Relaxed structures: IrRhAl2

Biaxial strain was applied to IrRhAl2 in the (001) plane. Positive strain is tensile. The atoms and the rest of the lattice relaxed, so that the only stress is the imposed one.

IrRhAl2 (P4/mmm), relaxed in r2SCAN (VASP):
{"group": "P4/mmm", "cell": {"a": 2.984, "c": 5.977}, "sites": [["Al", "2g", 0, 0, 0.2528], ["Ir", "1c", 0.5, 0.5, 0], ["Rh", "1d", 0.5, 0.5, 0.5]]}

IrRhAl2 (P4/mmm), relaxed in LDA (GPAW):
{"group": "P4/mmm", "cell": {"a": 2.963, "c": 5.933}, "sites": [["Al", "2g", 0, 0, 0.2529], ["Ir", "1c", 0.5, 0.5, 0], ["Rh", "1d", 0.5, 0.5, 0.5]]}

IrRhAl2 (P4/mmm), relaxed in revTPSS (VASP):
{"group": "P4/mmm", "cell": {"a": 2.982, "c": 5.97}, "sites": [["Al", "2g", 0, 0, 0.2526], ["Ir", "1c", 0.5, 0.5, 0], ["Rh", "1d", 0.5, 0.5, 0.5]]}

IrRhAl2 (P4/mmm), -1% biaxial strain in the (001) plane, relaxed in r2SCAN (VASP):
{"group": "P4/mmm", "cell": {"a": 2.954, "c": 6.039}, "sites": [["Al", "2g", 0, 0, 0.2528], ["Ir", "1c", 0.5, 0.5, 0], ["Rh", "1d", 0.5, 0.5, 0.5]]}

IrRhAl2 (P4/mmm), -1% biaxial strain in the (001) plane, relaxed in PBEsol (VASP):
{"group": "P4/mmm", "cell": {"a": 2.951, "c": 6.034}, "sites": [["Al", "2g", 0, 0, 0.253], ["Ir", "1c", 0.5, 0.5, 0], ["Rh", "1d", 0.5, 0.5, 0.5]]}

IrRhAl2 (P4/mmm), -1% biaxial strain in the (001) plane, relaxed in LDA (GPAW):
{"group": "P4/mmm", "cell": {"a": 2.933, "c": 6.01}, "sites": [["Al", "2g", 0, 0, 0.2527], ["Ir", "1c", 0.5, 0.5, 0], ["Rh", "1d", 0.5, 0.5, 0.5]]}

IrRhAl2 (P4/mmm), -1% biaxial strain in the (001) plane, relaxed in revTPSS (VASP):
{"group": "P4/mmm", "cell": {"a": 2.952, "c": 6.036}, "sites": [["Al", "2g", 0, 0, 0.2526], ["Ir", "1c", 0.5, 0.5, 0], ["Rh", "1d", 0.5, 0.5, 0.5]]}

IrRhAl2 (P4/mmm), +1% biaxial strain in the (001) plane, relaxed in r2SCAN (VASP):
{"group": "P4/mmm", "cell": {"a": 3.014, "c": 5.93}, "sites": [["Al", "2g", 0, 0, 0.2528], ["Ir", "1c", 0.5, 0.5, 0], ["Rh", "1d", 0.5, 0.5, 0.5]]}

IrRhAl2 (P4/mmm), +1% biaxial strain in the (001) plane, relaxed in PBEsol (VASP):
{"group": "P4/mmm", "cell": {"a": 3.01, "c": 5.916}, "sites": [["Al", "2g", 0, 0, 0.2531], ["Ir", "1c", 0.5, 0.5, 0], ["Rh", "1d", 0.5, 0.5, 0.5]]}

IrRhAl2 (P4/mmm), +1% biaxial strain in the (001) plane, relaxed in LDA (GPAW):
{"group": "P4/mmm", "cell": {"a": 2.992, "c": 5.879}, "sites": [["Al", "2g", 0, 0, 0.2529], ["Ir", "1c", 0.5, 0.5, 0], ["Rh", "1d", 0.5, 0.5, 0.5]]}

IrRhAl2 (P4/mmm), +1% biaxial strain in the (001) plane, relaxed in revTPSS (VASP):
{"group": "P4/mmm", "cell": {"a": 3.012, "c": 5.921}, "sites": [["Al", "2g", 0, 0, 0.2526], ["Ir", "1c", 0.5, 0.5, 0], ["Rh", "1d", 0.5, 0.5, 0.5]]}

IrRhAl2 (P4/mmm), +2% biaxial strain in the (001) plane, relaxed in r2SCAN (VASP):
{"group": "P4/mmm", "cell": {"a": 3.044, "c": 5.888}, "sites": [["Al", "2g", 0, 0, 0.2527], ["Ir", "1c", 0.5, 0.5, 0], ["Rh", "1d", 0.5, 0.5, 0.5]]}

IrRhAl2 (P4/mmm), +2% biaxial strain in the (001) plane, relaxed in PBEsol (VASP):
{"group": "P4/mmm", "cell": {"a": 3.04, "c": 5.872}, "sites": [["Al", "2g", 0, 0, 0.253], ["Ir", "1c", 0.5, 0.5, 0], ["Rh", "1d", 0.5, 0.5, 0.5]]}

IrRhAl2 (P4/mmm), +2% biaxial strain in the (001) plane, relaxed in LDA (GPAW):
{"group": "P4/mmm", "cell": {"a": 3.022, "c": 5.834}, "sites": [["Al", "2g", 0, 0, 0.2528], ["Ir", "1c", 0.5, 0.5, 0], ["Rh", "1d", 0.5, 0.5, 0.5]]}

IrRhAl2 (P4/mmm), +2% biaxial strain in the (001) plane, relaxed in revTPSS (VASP):
{"group": "P4/mmm", "cell": {"a": 3.041, "c": 5.877}, "sites": [["Al", "2g", 0, 0, 0.2526], ["Ir", "1c", 0.5, 0.5, 0], ["Rh", "1d", 0.5, 0.5, 0.5]]}

IrRhAl2 (P4/mmm), +2% biaxial strain in the (001) plane, other dimensions held, relaxed in r2SCAN (VASP):
{"group": "P4/mmm", "cell": {"a": 3.044, "c": 5.977}, "sites": [["Al", "2g", 0, 0, 0.2524], ["Ir", "1c", 0.5, 0.5, 0], ["Rh", "1d", 0.5, 0.5, 0.5]]}

IrRhAl2 (P4/mmm), +2% biaxial strain in the (001) plane, other dimensions held, relaxed in PBEsol (VASP):
{"group": "P4/mmm", "cell": {"a": 3.04, "c": 5.966}, "sites": [["Al", "2g", 0, 0, 0.2527], ["Ir", "1c", 0.5, 0.5, 0], ["Rh", "1d", 0.5, 0.5, 0.5]]}

IrRhAl2 (P4/mmm), +2% biaxial strain in the (001) plane, other dimensions held, relaxed in LDA (GPAW):
{"group": "P4/mmm", "cell": {"a": 3.022, "c": 5.932}, "sites": [["Al", "2g", 0, 0, 0.2525], ["Ir", "1c", 0.5, 0.5, 0], ["Rh", "1d", 0.5, 0.5, 0.5]]}

IrRhAl2 (P4/mmm), +2% biaxial strain in the (001) plane, other dimensions held, relaxed in revTPSS (VASP):
{"group": "P4/mmm", "cell": {"a": 3.041, "c": 5.97}, "sites": [["Al", "2g", 0, 0, 0.2523], ["Ir", "1c", 0.5, 0.5, 0], ["Rh", "1d", 0.5, 0.5, 0.5]]}
